Relaxed structures: Pb2ZrNbO6

In Pb2ZrNbO6, every Nb atom was replaced by Hf or Ta. Each began in the structure of Pb2ZrNbO6, and the atoms and the lattice relaxed within its symmetry.

Pb2ZrNbO6 (R3m), relaxed in AM05 (VASP):
{"group": "R3m", "cell": {"a": 5.789, "c": 14.525}, "sites": [["Nb", "3a", 0, 0, 0.5055], ["O", "9b", 0.169, 0.3379, 0.5802], ["O", "9b", 0.1737, 0.3474, 0.0829], ["Pb", "3a", 0, 0, 0.2833], ["Pb", "3a", 0, 0, 0.7831], ["Zr", "3a", 0, 0, 0.0065]]}

Pb2ZrNbO6 (R3m), relaxed in r2SCAN-L (VASP):
{"group": "R3m", "cell": {"a": 5.821, "c": 14.432}, "sites": [["Nb", "3a", 0, 0, 0.4937], ["O", "9b", 0.0014, 0.5007, 0.752], ["O", "9b", 0.0142, 0.5071, 0.2486], ["Pb", "3a", 0, 0, 0.2221], ["Pb", "3a", 0, 0, 0.7219], ["Zr", "3a", 0, 0, 0.9928]]}

Pb2ZrNbO6 (R3m), relaxed in rSCAN (VASP):
{"group": "R3m", "cell": {"a": 5.814, "c": 14.523}, "sites": [["Nb", "3a", 0, 0, 0.4937], ["O", "9b", 0.0061, 0.503, 0.7534], ["O", "9b", 0.0149, 0.5074, 0.251], ["Pb", "3a", 0, 0, 0.2164], ["Pb", "3a", 0, 0, 0.7161], ["Zr", "3a", 0, 0, 0.9927]]}

Pb2ZrHfO6 (R3m), relaxed in r2SCAN-L (VASP):
{"group": "R3m", "cell": {"a": 5.874, "c": 14.593}, "sites": [["Hf", "3a", 0, 0, 0.5105], ["O", "9b", 0.1737, 0.3473, 0.5785], ["O", "9b", 0.1753, 0.3507, 0.0796], ["Pb", "3a", 0, 0, 0.2854], ["Pb", "3a", 0, 0, 0.7862], ["Zr", "3a", 0, 0, 0.0114]]}

Pb2ZrHfO6 (R3m), relaxed in HSE06 (our DFT code):
{"group": "R3m", "cell": {"a": 5.872, "c": 14.616}, "sites": [["Hf", "3a", 0, 0, 0.5109], ["O", "9b", 0.1746, 0.3492, 0.5777], ["O", "9b", 0.1753, 0.3506, 0.0781], ["Pb", "3a", 0, 0, 0.2886], ["Pb", "3a", 0, 0, 0.7892], ["Zr", "3a", 0, 0, 0.0115]]}

Pb2ZrTaO6 (R3m), relaxed in PBEsol (our DFT code) (doubtful: two programs disagree under PBEsol):
{"group": "R3m", "cell": {"a": 5.79, "c": 14.212}, "sites": [["O", "9b", 0.0036, 0.5018, 0.2511], ["O", "9b", 0.1728, 0.3456, 0.0884], ["Pb", "3a", 0, 0, 0.2677], ["Pb", "3a", 0, 0, 0.7672], ["Ta", "3a", 0, 0, 0.5069], ["Zr", "3a", 0, 0, 0.0073]]}

Pb2ZrTaO6 (R3m), relaxed in AM05 (VASP):
{"group": "R3m", "cell": {"a": 5.771, "c": 14.361}, "sites": [["O", "9b", 0.0004, 0.5002, 0.2484], ["O", "9b", 0.174, 0.348, 0.086], ["Pb", "3a", 0, 0, 0.2758], ["Pb", "3a", 0, 0, 0.7755], ["Ta", "3a", 0, 0, 0.5062], ["Zr", "3a", 0, 0, 0.007]]}

Pb2ZrTaO6 (R3m), relaxed in r2SCAN-L (VASP):
{"group": "R3m", "cell": {"a": 5.829, "c": 14.291}, "sites": [["O", "9b", 0.0037, 0.5018, 0.251], ["O", "9b", 0.1729, 0.3458, 0.0883], ["Pb", "3a", 0, 0, 0.268], ["Pb", "3a", 0, 0, 0.7676], ["Ta", "3a", 0, 0, 0.5069], ["Zr", "3a", 0, 0, 0.0073]]}

Pb2ZrTaO6 (R3m), relaxed in rSCAN (VASP):
{"group": "R3m", "cell": {"a": 5.804, "c": 14.292}, "sites": [["O", "9b", 0.0155, 0.5077, 0.2476], ["O", "9b", 0.1669, 0.3337, 0.085], ["Pb", "3a", 0, 0, 0.2248], ["Pb", "3a", 0, 0, 0.7242], ["Ta", "3a", 0, 0, 0.4931], ["Zr", "3a", 0, 0, 0.9924]]}

Pb2ZrTaO6 (R3m), relaxed in HSE06 (our DFT code):
{"group": "R3m", "cell": {"a": 5.816, "c": 14.181}, "sites": [["O", "9b", 0.0035, 0.5017, 0.2503], ["O", "9b", 0.1734, 0.3469, 0.0876], ["Pb", "3a", 0, 0, 0.2702], ["Pb", "3a", 0, 0, 0.7691], ["Ta", "3a", 0, 0, 0.5073], ["Zr", "3a", 0, 0, 0.0077]]}
